CuRuPCl (Pmm2)

This crystal was built from CuFePCl (Pmm2; itself made from CuTe by substitution) by replacing Fe by Ru.

Method
Structure relaxed by PBE+D3(BJ) in the program VASP.

Computing times, on virtual CPUs of a shared server
Method | k-points | One run
PBE+D3(BJ) (VASP) | 8×8×8 | 2.6 min on 8 CPUs
One run is the wall time to compute the 8-atom cell from scratch, at fixed geometry with those k-points, plus any analysis of its bands, orbitals and charges, which differs between methods.

A machine-learned potential finds that this structure, once disturbed, distorts and gains at least 65 meV per atom. The density of states is a broadened average over interpolated bands, and can be 20% or more from the value at the Fermi level itself. The formation energy's elemental references include orthorhombic P.

Structure
The crystal is orthorhombic (Pmm2). Its 8-atom cell in JSON:
{"lattice_angstrom": [[-3.4776, -3.9164, 0.0], [-3.4776, 3.9164, 0.0], [-3.4776, 0.0, -5.2236]], "species": ["P", "P", "Cl", "Cl", "Ru", "Ru", "Cu", "Cu"], "fractional": [[0.1167, 0.1167, 0.7667], [0.6167, 0.6167, 0.7667], [0.9077, 0.4077, 0.1847], [0.4077, 0.9077, 0.1847], [0.9989, 0.9989, 0.5022], [0.4989, 0.4989, 0.5022], [0.9768, 0.4768, 0.5464], [0.4768, 0.9768, 0.5464]]}

Properties
Property | PBE+D3(BJ)
Formation energy (eV/atom) | 0.104
Volume per atom (Å³) | 17.79
Density of states within 0.4 eV of E_F (states/eV per atom) | 0.69

It has no band gap in PBE+D3(BJ), and the states at the Fermi level are mainly Ru d.

Stability
In PBE+D3(BJ) it is unstable against its elements.